Computed properties of Ti4AlSiC2 (Pm)

The starting structure is that of TiSi (Pnma), with 1/2 of the Si replaced by C and 1/4 of the Si replaced by Al in one ordered arrangement.

VASP relaxed the cell in PBEsol, with PBE PAW potentials (C, Al, Si, Ti_sv), a 520 eV cutoff, Gaussian smearing of 0.1 eV.

Computing times, on virtual CPUs of a shared server
Method | k-points | One run
PBEsol (VASP) | 8×12×5 | 2.8 min on 2 CPUs
r2SCAN (VASP) | 8×12×5 | 2 min on 8 CPUs
One run is the wall time to compute the 8-atom cell from scratch, at fixed geometry with those k-points, plus any analysis of its bands, orbitals and charges, which differs between methods.

The density of states is a broadened average over interpolated bands, and can be 20% or more from the value at the Fermi level itself. The formation energy's elemental references include diamond-cubic C.

The crystal is monoclinic (Pm). Its primitive cell in extended XYZ format, in Å:
8
Lattice="4.712 0 -0.3147 0 3.005 0 -0.4148 0 7.4226" pbc="T T T"
C 3.378 1.503 4.239
C 0.926 0 2.882
Al 3.159 1.503 0.383
Si 1.115 0 6.687
Ti 1.021 1.503 4.332
Ti 3.287 0 2.807
Ti 3.49 0 5.618
Ti 0.812 1.503 1.484

Formation energy (eV/atom): PBEsol gives −0.652
Volume per atom (Å³): PBEsol gives 13.09
Density of states at E_F (states/eV per atom): PBEsol gives 0.44

It has no band gap in PBEsol, and the states at the Fermi level are mainly Ti d. The machine-learned potential SevenNet-0 has no result, as it relaxes the crystal to another structure.